Relaxed structures: Cu4BeZnGe2Se6Te2

Biaxial strain was applied to Cu4BeZnGe2Se6Te2 in the (001) plane. Positive strain is tensile. Indices refer to the conventional cell of the ordered crystal (Pm). The atoms and the rest of the lattice relaxed, so that the only stress is the imposed one.

Cu4BeZnGe2Se6Te2 (Pm), relaxed in BEEF-vdW (VASP):
{"group": "Pm", "cell": {"a": 7.088, "b": 8.014, "c": 7.104, "beta": 110.24}, "sites": [["Be", "1a", 0.0238, 0, 0.5006], ["Cu", "2c", 0.0043, 0.2274, 0.0055], ["Cu", "2c", 0.495, 0.2568, 0.4974], ["Ge", "1a", 0.5012, 0, 0.9806], ["Ge", "1b", 0.9951, 0.5, 0.4864], ["Se", "1a", 0.1264, 0, 0.8453], ["Se", "1b", 0.6244, 0.5, 0.3727], ["Se", "2c", 0.1286, 0.2366, 0.3733], ["Se", "2c", 0.6376, 0.2453, 0.8639], ["Te", "1a", 0.6441, 0, 0.3808], ["Te", "1b", 0.1191, 0.5, 0.8835], ["Zn", "1b", 0.5188, 0.5, 0.9984]]}

Cu4BeZnGe2Se6Te2 (Pm), -1.6% biaxial strain in the (001) plane, relaxed in r2SCAN (VASP):
{"group": "Pm", "cell": {"a": 6.834, "b": 7.75, "c": 7.015, "beta": 109.7}, "sites": [["Be", "1a", 0.023, 0, 0.4993], ["Cu", "2c", 0.0059, 0.2269, 0.0106], ["Cu", "2c", 0.4975, 0.259, 0.5023], ["Ge", "1a", 0.4987, 0, 0.9798], ["Ge", "1b", 0.996, 0.5, 0.4877], ["Se", "1a", 0.1245, 0, 0.845], ["Se", "1b", 0.6238, 0.5, 0.3693], ["Se", "2c", 0.1297, 0.2399, 0.3716], ["Se", "2c", 0.638, 0.2453, 0.862], ["Te", "1a", 0.638, 0, 0.3749], ["Te", "1b", 0.1175, 0.5, 0.8802], ["Zn", "1b", 0.5204, 0.5, 0.9994]]}

Cu4BeZnGe2Se6Te2 (Pm), -1.6% biaxial strain in the (001) plane, relaxed in PBEsol (VASP):
{"group": "Pm", "cell": {"a": 6.783, "b": 7.717, "c": 6.971, "beta": 109.33}, "sites": [["Be", "1a", 0.0228, 0, 0.4991], ["Cu", "2c", 0.006, 0.2257, 0.0112], ["Cu", "2c", 0.4976, 0.259, 0.5033], ["Ge", "1a", 0.498, 0, 0.9797], ["Ge", "1b", 0.9956, 0.5, 0.4872], ["Se", "1a", 0.1203, 0, 0.8432], ["Se", "1b", 0.6198, 0.5, 0.369], ["Se", "2c", 0.1313, 0.2375, 0.3702], ["Se", "2c", 0.6401, 0.2469, 0.8608], ["Te", "1a", 0.6394, 0, 0.3774], ["Te", "1b", 0.117, 0.5, 0.8823], ["Zn", "1b", 0.5207, 0.5, 0.9996]]}

Cu4BeZnGe2Se6Te2 (Pm), -1.6% biaxial strain in the (001) plane, relaxed in BEEF-vdW (VASP):
{"group": "Pm", "cell": {"a": 6.975, "b": 7.886, "c": 7.157, "beta": 109.79}, "sites": [["Be", "1a", 0.0229, 0, 0.499], ["Cu", "2c", 0.0066, 0.2254, 0.011], ["Cu", "2c", 0.497, 0.2573, 0.5017], ["Ge", "1a", 0.4995, 0, 0.9801], ["Ge", "1b", 0.9951, 0.5, 0.4879], ["Se", "1a", 0.1238, 0, 0.841], ["Se", "1b", 0.6224, 0.5, 0.3691], ["Se", "2c", 0.1291, 0.2367, 0.3726], ["Se", "2c", 0.6384, 0.2457, 0.8622], ["Te", "1a", 0.6421, 0, 0.3766], ["Te", "1b", 0.1167, 0.5, 0.8808], ["Zn", "1b", 0.5191, 0.5, 0.9991]]}

Cu4BeZnGe2Se6Te2 (Pm), -0.8% biaxial strain in the (001) plane, relaxed in r2SCAN (VASP):
{"group": "Pm", "cell": {"a": 6.89, "b": 7.813, "c": 6.99, "beta": 109.95}, "sites": [["Be", "1a", 0.0229, 0, 0.4998], ["Cu", "2c", 0.0051, 0.2273, 0.0083], ["Cu", "2c", 0.4964, 0.2589, 0.4999], ["Ge", "1a", 0.4996, 0, 0.9797], ["Ge", "1b", 0.9957, 0.5, 0.4873], ["Se", "1a", 0.1261, 0, 0.8472], ["Se", "1b", 0.6246, 0.5, 0.3707], ["Se", "2c", 0.1293, 0.2401, 0.3723], ["Se", "2c", 0.6378, 0.2449, 0.8628], ["Te", "1a", 0.6385, 0, 0.3766], ["Te", "1b", 0.1187, 0.5, 0.882], ["Zn", "1b", 0.5204, 0.5, 0.9985]]}

Cu4BeZnGe2Se6Te2 (Pm), -0.8% biaxial strain in the (001) plane, relaxed in PBEsol (VASP):
{"group": "Pm", "cell": {"a": 6.838, "b": 7.779, "c": 6.941, "beta": 109.57}, "sites": [["Be", "1a", 0.0231, 0, 0.4998], ["Cu", "2c", 0.0048, 0.2265, 0.0085], ["Cu", "2c", 0.4963, 0.2586, 0.5005], ["Ge", "1a", 0.4991, 0, 0.9799], ["Ge", "1b", 0.9957, 0.5, 0.4868], ["Se", "1a", 0.122, 0, 0.8458], ["Se", "1b", 0.6209, 0.5, 0.3709], ["Se", "2c", 0.1309, 0.2376, 0.3708], ["Se", "2c", 0.6397, 0.2468, 0.8613], ["Te", "1a", 0.6405, 0, 0.3797], ["Te", "1b", 0.1183, 0.5, 0.8842], ["Zn", "1b", 0.5206, 0.5, 0.9991]]}

Cu4BeZnGe2Se6Te2 (Pm), -0.8% biaxial strain in the (001) plane, relaxed in BEEF-vdW (VASP):
{"group": "Pm", "cell": {"a": 7.031, "b": 7.95, "c": 7.13, "beta": 110.02}, "sites": [["Be", "1a", 0.0233, 0, 0.4999], ["Cu", "2c", 0.0055, 0.2265, 0.0083], ["Cu", "2c", 0.4959, 0.2571, 0.4994], ["Ge", "1a", 0.5004, 0, 0.9804], ["Ge", "1b", 0.995, 0.5, 0.4872], ["Se", "1a", 0.1252, 0, 0.8433], ["Se", "1b", 0.6233, 0.5, 0.3708], ["Se", "2c", 0.1288, 0.2366, 0.373], ["Se", "2c", 0.638, 0.2455, 0.863], ["Te", "1a", 0.6431, 0, 0.3787], ["Te", "1b", 0.118, 0.5, 0.8822], ["Zn", "1b", 0.5189, 0.5, 0.9986]]}

Cu4BeZnGe2Se6Te2 (Pm), +0.8% biaxial strain in the (001) plane, relaxed in r2SCAN (VASP):
{"group": "Pm", "cell": {"a": 6.941, "b": 7.939, "c": 7.001, "beta": 110.45}, "sites": [["Be", "1a", 0.501, 0, 0.0228], ["Cu", "2c", 0.0041, 0.2287, 0.0041], ["Cu", "2c", 0.4957, 0.2582, 0.4948], ["Ge", "1a", 0.9792, 0, 0.5007], ["Ge", "1b", 0.486, 0.5, 0.9953], ["Se", "1a", 0.8509, 0, 0.1283], ["Se", "1b", 0.3735, 0.5, 0.626], ["Se", "2c", 0.3739, 0.2404, 0.1289], ["Se", "2c", 0.8645, 0.2445, 0.6377], ["Te", "1a", 0.3799, 0, 0.6395], ["Te", "1b", 0.8849, 0.5, 0.1205], ["Zn", "1b", 0.9969, 0.5, 0.5196]]}

Cu4BeZnGe2Se6Te2 (Pm), +0.8% biaxial strain in the (001) plane, relaxed in PBEsol (VASP):
{"group": "Pm", "cell": {"a": 6.884, "b": 7.905, "c": 6.948, "beta": 110.12}, "sites": [["Be", "1a", 0.5004, 0, 0.0231], ["Cu", "2c", 0.0042, 0.228, 0.0033], ["Cu", "2c", 0.496, 0.2582, 0.495], ["Ge", "1a", 0.9791, 0, 0.5001], ["Ge", "1b", 0.4853, 0.5, 0.9955], ["Se", "1a", 0.8501, 0, 0.1241], ["Se", "1b", 0.3741, 0.5, 0.6226], ["Se", "2c", 0.3726, 0.2378, 0.1311], ["Se", "2c", 0.8631, 0.2465, 0.6394], ["Te", "1a", 0.3833, 0, 0.6417], ["Te", "1b", 0.8874, 0.5, 0.12], ["Zn", "1b", 0.997, 0.5, 0.5193]]}

Cu4BeZnGe2Se6Te2 (Pm), +0.8% biaxial strain in the (001) plane, relaxed in BEEF-vdW (VASP):
{"group": "Pm", "cell": {"a": 7.079, "b": 8.078, "c": 7.145, "beta": 110.49}, "sites": [["Be", "1a", 0.5012, 0, 0.0242], ["Cu", "2c", 0.0036, 0.2281, 0.0036], ["Cu", "2c", 0.4953, 0.2565, 0.4945], ["Ge", "1a", 0.9803, 0, 0.5017], ["Ge", "1b", 0.4855, 0.5, 0.995], ["Se", "1a", 0.847, 0, 0.1274], ["Se", "1b", 0.3741, 0.5, 0.625], ["Se", "2c", 0.3741, 0.2363, 0.1287], ["Se", "2c", 0.8647, 0.2452, 0.6373], ["Te", "1a", 0.3823, 0, 0.6449], ["Te", "1b", 0.8847, 0.5, 0.1195], ["Zn", "1b", 0.9977, 0.5, 0.5177]]}

Cu4BeZnGe2Se6Te2 (Pm), +1.6% biaxial strain in the (001) plane, relaxed in r2SCAN (VASP):
{"group": "Pm", "cell": {"a": 6.916, "b": 8.002, "c": 7.056, "beta": 110.66}, "sites": [["Be", "1a", 0.5012, 0, 0.023], ["Cu", "2c", 0.002, 0.2288, 0.0035], ["Cu", "2c", 0.4944, 0.258, 0.4946], ["Ge", "1a", 0.9789, 0, 0.5011], ["Ge", "1b", 0.4847, 0.5, 0.9952], ["Se", "1a", 0.8522, 0, 0.1292], ["Se", "1b", 0.375, 0.5, 0.6269], ["Se", "2c", 0.3744, 0.2405, 0.1294], ["Se", "2c", 0.8658, 0.2445, 0.6376], ["Te", "1a", 0.3817, 0, 0.6403], ["Te", "1b", 0.8857, 0.5, 0.1204], ["Zn", "1b", 0.9959, 0.5, 0.5176]]}

Cu4BeZnGe2Se6Te2 (Pm), +1.6% biaxial strain in the (001) plane, relaxed in PBEsol (VASP):
{"group": "Pm", "cell": {"a": 6.857, "b": 7.968, "c": 7.003, "beta": 110.41}, "sites": [["Be", "1a", 0.5005, 0, 0.0231], ["Cu", "2c", 0.0022, 0.2286, 0.0027], ["Cu", "2c", 0.4941, 0.258, 0.4944], ["Ge", "1a", 0.9786, 0, 0.5005], ["Ge", "1b", 0.4844, 0.5, 0.9953], ["Se", "1a", 0.8518, 0, 0.125], ["Se", "1b", 0.3758, 0.5, 0.6233], ["Se", "2c", 0.3733, 0.2379, 0.1312], ["Se", "2c", 0.8642, 0.2464, 0.6394], ["Te", "1a", 0.385, 0, 0.6422], ["Te", "1b", 0.8886, 0.5, 0.1206], ["Zn", "1b", 0.9963, 0.5, 0.5185]]}

Cu4BeZnGe2Se6Te2 (Pm), +1.6% biaxial strain in the (001) plane, relaxed in BEEF-vdW (VASP):
{"group": "Pm", "cell": {"a": 7.055, "b": 8.142, "c": 7.202, "beta": 110.76}, "sites": [["Be", "1a", 0.5013, 0, 0.0246], ["Cu", "2c", 0.0023, 0.2285, 0.0033], ["Cu", "2c", 0.4935, 0.2559, 0.4944], ["Ge", "1a", 0.9797, 0, 0.5019], ["Ge", "1b", 0.4842, 0.5, 0.9946], ["Se", "1a", 0.8484, 0, 0.128], ["Se", "1b", 0.3755, 0.5, 0.6252], ["Se", "2c", 0.3751, 0.2356, 0.1291], ["Se", "2c", 0.8657, 0.2451, 0.6372], ["Te", "1a", 0.3836, 0, 0.6458], ["Te", "1b", 0.8856, 0.5, 0.1195], ["Zn", "1b", 0.9969, 0.5, 0.5161]]}

Cu4BeZnGe2Se6Te2 (Pm), +1.6% biaxial strain in the (001) plane, other dimensions held, relaxed in r2SCAN (VASP):
{"group": "Pm", "cell": {"a": 6.977, "b": 8.002, "c": 7.056, "beta": 110.48}, "sites": [["Be", "1a", 0.5012, 0, 0.0234], ["Cu", "2c", 0.0029, 0.229, 0.0035], ["Cu", "2c", 0.4958, 0.2577, 0.495], ["Ge", "1a", 0.9792, 0, 0.5009], ["Ge", "1b", 0.4856, 0.5, 0.9956], ["Se", "1a", 0.8513, 0, 0.1289], ["Se", "1b", 0.3747, 0.5, 0.627], ["Se", "2c", 0.3734, 0.2407, 0.1292], ["Se", "2c", 0.8651, 0.2444, 0.6372], ["Te", "1a", 0.38, 0, 0.6396], ["Te", "1b", 0.8843, 0.5, 0.12], ["Zn", "1b", 0.9979, 0.5, 0.5185]]}

Cu4BeZnGe2Se6Te2 (Pm), +1.6% biaxial strain in the (001) plane, other dimensions held, relaxed in PBEsol (VASP):
{"group": "Pm", "cell": {"a": 6.926, "b": 7.968, "c": 7.003, "beta": 110.14}, "sites": [["Be", "1a", 0.5007, 0, 0.0235], ["Cu", "2c", 0.0034, 0.2288, 0.0028], ["Cu", "2c", 0.4961, 0.258, 0.4953], ["Ge", "1a", 0.9792, 0, 0.5002], ["Ge", "1b", 0.485, 0.5, 0.9955], ["Se", "1a", 0.8509, 0, 0.1244], ["Se", "1b", 0.3749, 0.5, 0.6231], ["Se", "2c", 0.3722, 0.2381, 0.1313], ["Se", "2c", 0.8635, 0.2462, 0.6391], ["Te", "1a", 0.3833, 0, 0.6413], ["Te", "1b", 0.8868, 0.5, 0.1198], ["Zn", "1b", 0.9976, 0.5, 0.519]]}

Cu4BeZnGe2Se6Te2 (Pm), +1.6% biaxial strain in the (001) plane, other dimensions held, relaxed in BEEF-vdW (VASP):
{"group": "Pm", "cell": {"a": 7.118, "b": 8.142, "c": 7.202, "beta": 110.52}, "sites": [["Be", "1a", 0.5009, 0, 0.0254], ["Cu", "2c", 0.0031, 0.2285, 0.0031], ["Cu", "2c", 0.4956, 0.2555, 0.4956], ["Ge", "1a", 0.9802, 0, 0.5015], ["Ge", "1b", 0.4841, 0.5, 0.9949], ["Se", "1a", 0.847, 0, 0.1273], ["Se", "1b", 0.375, 0.5, 0.6248], ["Se", "2c", 0.3741, 0.2352, 0.1296], ["Se", "2c", 0.8656, 0.2451, 0.6367], ["Te", "1a", 0.3824, 0, 0.6457], ["Te", "1b", 0.8838, 0.5, 0.1184], ["Zn", "1b", 0.9985, 0.5, 0.5159]]}
